Relaxed structures from a DFT study of O on S's site in HfS2 (P-3m1)

They can include metastable forms and reference structures, such as a clean host or a free molecule. Learned potentials proposed many of the starting structures, and made any amorphous part.

A periodic cell (Hf18OS35), relaxed in r2SCAN+rVV10:
54
Lattice="10.8913 0 0 5.4457 9.4321 0 0 0 11.7602" pbc="T T T"
Hf 3.632 0.011 0.029
Hf 7.275 0.012 0.039
Hf 10.899 0.113 0.018
Hf 9.181 3.101 0.021
Hf 12.619 3.096 0.023
Hf 5.455 3.157 0.013
Hf 3.645 6.289 0.016
Hf 7.253 6.285 0.015
Hf 10.9 6.297 0.03
O 10.892 2.095 0.698
S 3.593 2.112 1.446
S 7.308 2.117 1.447
S 9.091 5.197 1.436
S 12.699 5.201 1.445
S 7.228 8.419 1.435
S 14.565 8.417 1.444
S 5.449 5.242 1.457
S 10.893 8.389 1.457
S 1.819 1.054 4.458
S 5.451 1.052 4.453
S 9.084 1.056 4.456
S 3.633 4.194 4.456
S 7.268 4.196 4.456
S 10.896 4.193 4.456
S 5.45 7.341 4.457
S 9.08 7.339 4.453
S 12.71 7.339 4.453
Hf 0.003 0.001 5.89
Hf 3.634 0.003 5.881
Hf 7.263 0.001 5.882
Hf 1.819 3.149 5.889
Hf 5.45 3.149 5.885
Hf 9.078 3.147 5.889
Hf 3.635 6.29 5.882
Hf 7.266 6.291 5.885
Hf 10.894 6.291 5.881
S 3.635 2.096 7.311
S 7.265 2.098 7.312
S 10.895 2.099 7.317
S 5.449 5.244 7.312
S 9.081 5.246 7.313
S 12.709 5.245 7.313
S 7.268 8.388 7.312
S 10.896 8.388 7.311
S 14.524 8.384 7.312
S 1.868 1.028 10.301
S 9.034 1.025 10.303
S 10.898 4.254 10.302
S 5.453 1.058 10.37
S 3.604 4.178 10.375
S 7.291 4.18 10.368
S 9.073 7.338 10.373
S 12.719 7.341 10.372
S 5.448 7.368 10.368

A periodic cell (Hf18OS35, charge +2), relaxed in r2SCAN+rVV10:
54
Lattice="10.8913 0 0 5.4457 9.4321 0 0 0 11.7602" pbc="T T T"
O 11.753 1.589 0.094
Hf 5.43 3.126 0.103
Hf 7.264 6.31 0.12
Hf 14.504 6.292 0.064
Hf 9.154 9.391 0.155
S 7.381 2.144 1.373
S 9.087 5.111 1.366
S 3.607 2.134 1.484
S 5.432 5.242 1.491
S 12.671 5.247 1.489
S 7.206 8.393 1.473
S 10.945 8.36 1.482
S 14.494 8.415 1.489
S 1.794 1.06 4.474
S 5.428 1.064 4.481
S 9.063 1.06 4.466
S 3.614 4.198 4.482
S 7.238 4.206 4.483
S 10.876 4.197 4.469
S 5.433 7.348 4.481
S 9.053 7.345 4.482
S 12.694 7.344 4.473
Hf 3.615 0.01 5.911
Hf 7.249 0.008 5.911
Hf 10.871 0.011 5.914
Hf 5.429 3.156 5.921
Hf 9.058 3.154 5.905
Hf 12.688 3.154 5.916
Hf 7.24 6.297 5.924
Hf 10.878 6.295 5.91
Hf 14.507 6.298 5.91
S 7.245 2.103 7.348
S 10.87 2.107 7.346
S 9.061 5.249 7.348
S 12.691 5.25 7.347
S 10.877 8.394 7.345
S 14.505 8.392 7.348
S 3.605 2.101 7.369
S 5.423 5.251 7.356
S 7.242 8.405 7.366
S 7.137 4.264 10.246
S 9.089 1.013 10.315
S 3.69 4.225 10.33
S 10.933 4.198 10.322
S 5.44 7.262 10.333
S 12.716 7.331 10.345
S 1.782 1.089 10.383
S 5.38 1.056 10.375
S 9.046 7.386 10.389
Hf 8.888 3.251 11.456
Hf 7.241 0.017 11.719
Hf 1.937 3.335 11.746
Hf 10.87 6.296 11.719
Hf 5.329 9.224 11.753

A periodic cell (Hf36OS71), relaxed in r2SCAN+rVV10:
108
Lattice="10.8913 -6.2881 -5.8801 0 12.5762 -5.8801 10.8913 6.2881 5.8801" pbc="T T T"
S 10.892 -2.046 -7.364
S 9.076 1.047 -7.298
S 12.709 1.046 -7.298
S 7.265 4.189 -7.302
S 10.892 4.189 -7.296
S 14.519 4.189 -7.302
S 5.445 7.343 -7.302
S 9.082 7.34 -7.304
S 12.703 7.34 -7.303
S 16.339 7.343 -7.301
S 3.629 10.482 -7.298
S 7.257 10.484 -7.296
S 10.892 10.477 -7.304
S 14.527 10.483 -7.295
S 18.156 10.482 -7.298
Hf 10.893 -6.167 -5.88
Hf 9.18 -3.201 -5.88
Hf 12.607 -3.2 -5.881
Hf 7.278 -0.026 -5.87
Hf 10.892 -0.003 -5.876
Hf 14.507 -0.025 -5.87
Hf 5.451 3.139 -5.87
Hf 9.076 3.14 -5.862
Hf 12.708 3.14 -5.863
Hf 16.333 3.139 -5.87
Hf 3.628 6.297 -5.87
Hf 7.26 6.288 -5.873
Hf 10.892 6.286 -5.865
Hf 14.525 6.288 -5.873
Hf 18.156 6.297 -5.869
Hf 5.441 9.436 -5.861
Hf 9.075 9.435 -5.866
Hf 12.71 9.435 -5.866
Hf 16.343 9.436 -5.861
Hf 1.8 9.462 -5.871
Hf 19.984 9.462 -5.871
Hf 7.257 12.581 -5.863
Hf 10.892 12.579 -5.873
Hf 14.527 12.58 -5.862
O 10.892 -4.191 -5.185
S 9.107 -1.104 -4.445
S 12.678 -1.104 -4.445
S 7.265 2.082 -4.437
S 10.892 2.089 -4.434
S 14.519 2.082 -4.437
S 5.446 5.241 -4.443
S 9.074 5.242 -4.437
S 12.71 5.242 -4.436
S 16.339 5.241 -4.442
S 3.619 8.396 -4.437
S 7.261 8.383 -4.437
S 10.892 8.386 -4.435
S 14.523 8.382 -4.436
S 18.165 8.396 -4.437
S 5.439 11.534 -4.434
S 9.079 11.531 -4.437
S 12.705 11.531 -4.436
S 16.346 11.534 -4.433
S 1.782 11.585 -4.445
S 20.003 11.585 -4.444
S 1.858 1.025 -1.483
S 19.927 1.025 -1.483
S 9.072 1.048 -1.422
S 12.713 1.048 -1.421
S 5.445 1.052 -1.418
S 16.34 1.051 -1.418
S 3.586 4.167 -1.414
S 7.241 4.187 -1.418
S 10.892 4.188 -1.421
S 14.543 4.187 -1.418
S 18.199 4.167 -1.414
S 5.431 7.323 -1.418
S 9.071 7.333 -1.422
S 12.713 7.334 -1.422
S 16.354 7.323 -1.418
S 7.257 10.484 -1.422
S 10.892 10.488 -1.423
S 14.527 10.484 -1.422
S 9.081 13.646 -1.418
S 12.703 13.647 -1.418
S 10.892 16.822 -1.415
Hf 3.627 0.004 0.005
Hf 18.158 0.004 0.006
Hf 5.415 3.144 0.01
Hf 9.069 3.144 0.01
Hf 12.716 3.144 0.011
Hf 16.37 3.145 0.01
Hf 7.253 6.284 0.009
Hf 10.892 6.287 0.006
Hf 14.532 6.284 0.009
Hf 9.075 9.435 0.005
Hf 12.71 9.435 0.004
Hf 10.892 12.588 0.008
S 3.567 2.1 1.436
S 7.246 2.102 1.443
S 10.892 2.098 1.438
S 14.538 2.102 1.443
S 18.218 2.101 1.436
S 5.434 5.234 1.447
S 9.074 5.24 1.438
S 12.711 5.24 1.438
S 16.351 5.234 1.447
S 7.259 8.384 1.438
S 10.892 8.386 1.435
S 14.525 8.383 1.438
S 9.078 11.533 1.438
S 12.707 11.533 1.437
S 10.892 14.689 1.447

A periodic cell (Hf18OS35), relaxed in HSE06:
54
Lattice="10.8913 0 0 5.4457 9.4321 0 0 0 11.7602" pbc="T T T"
Hf 3.637 0.003 0.026
Hf 7.27 0.007 0.035
Hf 10.899 0.119 0.019
Hf 9.181 3.099 0.019
Hf 12.622 3.1 0.021
Hf 5.451 3.15 0.013
Hf 3.638 6.293 0.014
Hf 7.265 6.296 0.015
Hf 10.897 6.294 0.026
O 10.896 2.102 0.708
S 3.585 2.102 1.45
S 7.313 2.109 1.449
S 9.097 5.194 1.443
S 12.691 5.201 1.45
S 7.231 8.429 1.443
S 14.56 8.425 1.449
S 5.453 5.246 1.45
S 10.895 8.384 1.461
S 1.812 1.055 4.448
S 5.45 1.055 4.45
S 9.088 1.055 4.449
S 3.634 4.195 4.456
S 7.265 4.194 4.457
S 10.896 4.185 4.451
S 5.451 7.343 4.455
S 9.077 7.34 4.452
S 12.715 7.34 4.451
Hf 0.004 0.002 5.89
Hf 3.632 0.007 5.88
Hf 7.263 0.004 5.88
Hf 1.822 3.146 5.891
Hf 5.449 3.148 5.888
Hf 9.077 3.145 5.891
Hf 3.638 6.291 5.885
Hf 7.263 6.29 5.888
Hf 10.895 6.289 5.879
S 3.636 2.097 7.319
S 7.263 2.096 7.318
S 10.896 2.098 7.321
S 5.449 5.242 7.321
S 9.082 5.245 7.316
S 12.71 5.245 7.315
S 7.268 8.388 7.316
S 10.895 8.388 7.311
S 14.524 8.39 7.314
S 1.87 1.029 10.303
S 9.031 1.024 10.303
S 10.898 4.249 10.301
S 5.452 1.053 10.361
S 3.606 4.18 10.37
S 7.289 4.182 10.37
S 9.082 7.34 10.358
S 12.712 7.34 10.361
S 5.449 7.37 10.368

A periodic cell (Hf18OS35, charge +2), relaxed in HSE06:
54
Lattice="10.8913 0 0 5.4457 9.4321 0 0 0 11.7602" pbc="T T T"
Hf 5.329 9.216 0.006
O 11.753 1.589 0.093
Hf 5.436 3.129 0.115
Hf 7.266 6.306 0.128
Hf 14.509 6.29 0.078
Hf 9.154 9.39 0.173
S 7.394 2.144 1.374
S 9.091 5.101 1.368
S 3.609 2.133 1.498
S 5.434 5.242 1.511
S 12.675 5.25 1.504
S 7.208 8.391 1.487
S 10.954 8.354 1.491
S 14.492 8.411 1.504
S 1.795 1.061 4.463
S 5.424 1.066 4.467
S 9.058 1.062 4.458
S 3.614 4.198 4.474
S 7.234 4.208 4.472
S 10.872 4.201 4.457
S 5.432 7.347 4.473
S 9.05 7.346 4.466
S 12.689 7.346 4.464
Hf 3.615 0.008 5.901
Hf 7.24 0.01 5.903
Hf 10.87 0.013 5.905
Hf 5.428 3.154 5.915
Hf 9.054 3.158 5.897
Hf 12.684 3.156 5.906
Hf 7.243 6.299 5.916
Hf 10.871 6.3 5.901
Hf 14.502 6.299 5.905
S 7.245 2.104 7.345
S 10.865 2.11 7.34
S 5.423 5.253 7.348
S 9.062 5.251 7.345
S 12.683 5.253 7.341
S 10.873 8.394 7.342
S 14.5 8.396 7.34
S 3.603 2.1 7.358
S 7.243 8.405 7.357
S 7.126 4.271 10.245
S 9.096 1.007 10.319
S 3.698 4.226 10.336
S 10.944 4.196 10.324
S 5.442 7.256 10.339
S 1.775 1.091 10.402
S 5.378 1.057 10.388
S 12.723 7.325 10.351
S 9.044 7.387 10.4
Hf 8.888 3.252 11.443
Hf 7.243 0.015 11.723
Hf 10.872 6.294 11.725
Hf 1.946 3.339 11.758

A periodic cell (Hf18OS35), relaxed in DD-RSH-CAM:
54
Lattice="10.8913 0 0 5.4457 9.4321 0 0 0 11.7602" pbc="T T T"
Hf 3.637 0.003 0.026
Hf 7.27 0.006 0.035
Hf 10.899 0.124 0.021
Hf 5.451 3.15 0.014
Hf 9.186 3.096 0.021
Hf 12.617 3.097 0.022
Hf 3.637 6.294 0.015
Hf 7.266 6.296 0.016
Hf 10.896 6.294 0.026
O 10.897 2.102 0.698
S 9.098 5.193 1.448
S 7.23 8.431 1.448
S 3.584 2.102 1.454
S 7.314 2.109 1.453
S 5.453 5.247 1.455
S 12.69 5.2 1.454
S 10.895 8.384 1.466
S 14.561 8.426 1.454
S 1.812 1.055 4.444
S 5.45 1.054 4.446
S 9.088 1.055 4.445
S 10.896 4.186 4.446
S 5.451 7.343 4.45
S 9.077 7.339 4.447
S 12.714 7.34 4.446
S 3.634 4.195 4.451
S 7.266 4.194 4.452
Hf 0.004 0.002 5.89
Hf 3.632 0.006 5.88
Hf 7.264 0.004 5.88
Hf 1.821 3.146 5.891
Hf 5.449 3.148 5.888
Hf 9.077 3.145 5.891
Hf 3.638 6.292 5.885
Hf 7.264 6.29 5.888
Hf 10.895 6.289 5.879
S 3.636 2.097 7.323
S 7.264 2.096 7.323
S 10.896 2.098 7.327
S 5.449 5.242 7.325
S 9.082 5.245 7.321
S 12.71 5.245 7.319
S 7.267 8.388 7.321
S 10.896 8.388 7.315
S 14.524 8.39 7.32
S 1.871 1.028 10.297
S 9.029 1.023 10.297
S 10.898 4.251 10.294
S 5.452 1.052 10.357
S 3.602 4.179 10.368
S 7.292 4.181 10.369
S 9.082 7.339 10.353
S 12.711 7.339 10.357
S 5.449 7.373 10.367

A periodic cell (Hf18OS35, charge +2), relaxed in DD-RSH-CAM:
54
Lattice="10.8913 0 0 5.4457 9.4321 0 0 0 11.7602" pbc="T T T"
Hf 1.944 3.333 -0.001
Hf 5.335 9.221 0.007
O 11.762 1.585 0.062
Hf 5.438 3.128 0.126
Hf 7.268 6.306 0.139
Hf 14.506 6.292 0.09
Hf 9.154 9.39 0.181
S 7.405 2.145 1.374
S 9.096 5.091 1.366
S 3.603 2.13 1.508
S 5.434 5.242 1.523
S 12.671 5.244 1.51
S 7.208 8.398 1.497
S 10.96 8.352 1.494
S 14.494 8.417 1.509
S 1.793 1.061 4.459
S 5.423 1.067 4.462
S 9.056 1.062 4.453
S 3.612 4.199 4.47
S 7.232 4.208 4.468
S 10.871 4.202 4.451
S 5.431 7.347 4.469
S 9.048 7.346 4.461
S 12.688 7.346 4.459
Hf 3.614 0.009 5.898
Hf 7.239 0.011 5.9
Hf 10.868 0.013 5.902
Hf 5.427 3.155 5.914
Hf 9.052 3.159 5.893
Hf 12.683 3.157 5.904
Hf 7.242 6.299 5.916
Hf 10.87 6.301 5.898
Hf 14.502 6.3 5.903
S 7.245 2.104 7.345
S 10.864 2.111 7.339
S 9.061 5.251 7.346
S 12.683 5.254 7.34
S 10.872 8.394 7.341
S 14.499 8.396 7.34
S 3.603 2.101 7.357
S 5.422 5.253 7.35
S 7.242 8.405 7.356
S 7.114 4.279 10.247
S 9.1 1.004 10.312
S 3.701 4.226 10.344
S 10.947 4.194 10.319
S 5.444 7.253 10.348
S 1.776 1.09 10.402
S 5.378 1.059 10.392
S 12.726 7.324 10.352
S 9.042 7.386 10.405
Hf 8.886 3.252 11.427
Hf 7.245 0.015 11.724
Hf 10.875 6.293 11.727
